Ni2Pt3PdSi3 (Amm2)

This crystal was built from Co2Pt3PdSi3 (Amm2; itself made from Pt2Si by substitution) by replacing Co by Ni.

How was it computed?
We optimised the atoms and lattice with plane-wave PBEsol in VASP, keeping the symmetry. For comparison we relaxed it with the machine-learned potential MACE-MPA-0.

Computing times, on virtual CPUs of a shared server
Method | k-points | One run
PBEsol (VASP) | 9×6×6 | 2.5 min on 1 CPU
r2SCAN (VASP) | 9×6×6 | 3.6 min on 4 CPUs
MACE-MPA-0 | n/a | under 1 s on 1 CPU
One run is the wall time to compute the 9-atom cell from scratch, at fixed geometry with those k-points, plus any analysis of its bands, orbitals and charges, which differs between methods.

The density of states is a broadened average over interpolated bands, and can be 20% or more from the value at the Fermi level itself. The properties listed below are for a state with no moment on Ni.

Where are the atoms?
Orthorhombic, Amm2 (No. 38), with a = 3.369 Å, b = 11.082 Å, c = 6.443 Å
Si 4d (0, 0.1635, 0.498), 2b (1/2, 0, 0.000)
Ni 4e (1/2, 0.3084, 0.307)
Pd 2a (0, 0, 0.738)
Pt 2b (1/2, 0, 0.391), 4d (0, 0.1431, 0.130)

What is known of its stability?
At 0 K, MACE-MPA-0 finds it unstable, with imaginary vibration in a supercell of 18 atoms (down to 36i cm⁻¹).

What does the calculation predict?
Method | Formation energy (eV/atom) | Volume per atom (Å³) | Bulk modulus (GPa) | Density of states at E_F (states/eV per atom)
PBEsol | −0.626 | 13.36 | n/a | 0.23
MACE-MPA-0 | −0.561 | 13.81 | 159 | n/a

It has no band gap in PBEsol. Local-orbital BLYP in the program SIESTA has no result, as it relaxes the crystal to another structure.